Relaxed structures: Sr2GaAl2Ge

In Sr2GaAl2Ge, one Ga atom in 4 was replaced by Zn or Pb. All runs used one cell of 24 atoms, in which the atoms and the lattice relaxed.

Zn substituting for Ga in Sr2GaAl2Ge (Pmm2), 1 in 4, relaxed in PBEsol (GPAW):
{"group": "Fmm2", "cell": {"a": 9.393, "b": 17.385, "c": 15.056}, "sites": [["Al", "4a", 0, 0, 0.2067], ["Al", "4a", 0, 0, 0.7052], ["Al", "8c", 0, 0.1231, 0.4599], ["Al", "8c", 0, 0.1253, 0.9602], ["Al", "8c", 0, 0.2498, 0.7067], ["Ga", "4a", 0, 0, 0.0404], ["Ga", "8c", 0, 0.2493, 0.54], ["Ge", "8c", 0, 0.1248, 0.7936], ["Ge", "8c", 0, 0.1255, 0.2927], ["Sr", "8b", 0.25, 0.25, 0.3748], ["Sr", "8d", 0.2498, 0, 0.3739], ["Sr", "16e", 0.2488, 0.125, 0.6258], ["Zn", "4a", 0, 0, 0.5408]]}

Pb substituting for Ga in Sr2GaAl2Ge (Pmm2), 1 in 4, relaxed in PBEsol (GPAW):
{"group": "Fmm2", "cell": {"a": 9.421, "b": 17.525, "c": 15.129}, "sites": [["Al", "4a", 0, 0, 0.2062], ["Al", "4a", 0, 0, 0.7166], ["Al", "8c", 0, 0.1245, 0.9601], ["Al", "8c", 0, 0.1327, 0.455], ["Al", "8c", 0, 0.2496, 0.7068], ["Ga", "4a", 0, 0, 0.04], ["Ga", "8c", 0, 0.2481, 0.0413], ["Ge", "8c", 0, 0.125, 0.2907], ["Ge", "8c", 0, 0.1263, 0.7941], ["Pb", "4a", 0, 0, 0.5404], ["Sr", "8b", 0.25, 0.25, 0.3731], ["Sr", "8d", 0.25, 0, 0.3738], ["Sr", "16e", 0.2482, 0.1262, 0.1267]]}
